Relaxed structures: BiSb3Se2Te3S

Shear strain was applied to BiSb3Se2Te3S between [010] and [100]. The strain is the decrease of the right angle between them, in hundredths of a radian. Indices refer to the conventional cell of the ordered crystal (Cm). Only the atoms relaxed in the strained cells.

BiSb3Se2Te3S (Cm), +1.2% shear strain between [010] and [100], relaxed in PBE+D3(BJ) (VASP):
10
Lattice="4.1596 0.025 0 -0.006 -1.0082 -7.0757 -2.0206 9.8728 0.0034" pbc="T T T"
Te 2.073 2.881 -6.456
Sb 0.053 7.165 -5.759
Sb -0.004 1.348 -4.999
Te 2.144 5.668 -4.278
Te 2.078 -0.489 -3.601
Se -0.011 2.938 -2.755
Bi 2.138 7.723 -1.972
Sb 2.074 1.567 -1.342
Se 0.061 6.218 -0.648
S 0.002 0.047 -0.016

BiSb3Se2Te3S (Cm), +2.4% shear strain between [010] and [100], relaxed in PBE+D3(BJ) (VASP):
10
Lattice="4.1596 0.05 0 -0.0121 -1.0082 -7.0757 -1.9613 9.8604 0.0034" pbc="T T T"
Te 2.066 2.891 -6.453
Sb 0.109 7.17 -5.762
Sb -0.01 1.345 -4.997
Te 2.209 5.683 -4.281
Te 2.076 -0.477 -3.6
Se -0.023 2.936 -2.754
Bi 2.197 7.735 -1.975
Sb 2.074 1.58 -1.341
Se 0.122 6.22 -0.649
S -0.001 0.045 -0.015

BiSb3Se2Te3S (Cm), +3.6% shear strain between [010] and [100], relaxed in PBE+D3(BJ) (VASP):
10
Lattice="4.1596 0.0749 0 -0.0181 -1.0082 -7.0757 -1.9021 9.8479 0.0034" pbc="T T T"
Te 2.057 2.898 -6.448
Sb 0.163 7.177 -5.765
Sb -0.016 1.339 -4.995
Te 2.274 5.701 -4.287
Te 2.075 -0.465 -3.599
Se -0.036 2.932 -2.751
Bi 2.257 7.746 -1.977
Sb 2.071 1.592 -1.339
Se 0.184 6.224 -0.651
S 0 0.047 -0.013
